Hexagonal Be3TlNiF9 from first principles

The starting structure is that of KBe3ZnF9 (P-6c2), with Zn replaced by Ni, and K replaced by Tl.

Method
VASP relaxed the atoms and the lattice in PBE+U, with PBE PAW potentials (Be, F, Ni_pv, Tl_d), a 520 eV cutoff, Gaussian smearing of 0.05 eV, U = 6.2 eV on Ni d and 4×4×2 k-points along the computed cell's own vectors. r2SCAN was run once at that geometry, with no U, from the same starting spins. The spins are collinear and spin–orbit coupling is left out, so no moment has an orbital part. An atom's moment is the part within a sphere round it, so the atoms' moments needn't add up to the cell's. In a test, such moments on V to Ni lay typically 0.2 to 0.4 μB from measured ordered moments. In a test, a search of spin orders like the one below ended with antiparallel spins for three in four known antiferromagnets, and with parallel ones for seven in eight ferromagnets.

Computing times, on virtual CPUs of a shared server
Method | k-points | Work | Runs | Total CPU time
PBE+U (VASP) | 4×4×2 | 1 cell of 28 atoms, relaxed | 3 | 85 min
r2SCAN (VASP) | 4×4×2 | 1 cell of 28 atoms, fixed geometry | 1 | 1.7 h
A total includes any relaxation, mostly from another method's geometry, and further runs for band edges, spin states, other properties or references, whose cells and meshes can differ.

The PBE+U formation energy is against the pure elements, each relaxed by the same method but with no U on Ni. It includes the fitted corrections of Wang et al. (2021) that the Materials Project uses: −0.462 eV for each F and −2.541 eV for each Ni. In a test on known compounds, such values lay typically 0.05 eV per atom from measured enthalpies, and over 0.18 in one case of ten. It doesn't show whether the crystal is stable against other compounds.

Structure
The crystal is hexagonal, P-6c2 (No. 188), with a = 6.752 Å, c = 9.741 Å. These and the sites are of the conventional cell, and the computed one has 28 atoms.

Element | Site | Position | Spin moment in PBE+U (μB) | Spin moment in r2SCAN (μB)
Be | 6k | 0.0674, 0.2775, 1/4 | 0.00 | 0.00
F | 12l | 0.0898, 0.4163, 0.1186 | 0.02 | 0.03
F | 6k | 0.2409, 0.1837, 1/4 | 0.00 | 0.00
Ni | 2c | 1/3, 2/3, 0 | 1.86 | 1.79
Tl | 2e | 2/3, 1/3, 0 | 0.00 | 0.00

Results
Net spin moment of the 28-atom cell: PBE+U gives 4.00 μB, r2SCAN gives 4.00 μB
Formation energy: PBE+U gives −3.114 eV/atom
Volume: PBE+U gives 13.74 Å³ per atom

In PBE+U the state given has parallel spins, and a gap at the computed k-points. Its spins started with sizes of 3 μB on Ni. The crystal was first relaxed from a start with parallel spins, and one other pattern of signs was then tried at that geometry. The first state is the one given. The other had antiparallel spins that cancel, and lay within 1 meV per atom of Ni of it, above or below. So small a difference leaves the true order open. The relaxation kept the symmetry of the atoms and their starting spins. Any distortions of under 0.02 Å were then averaged out.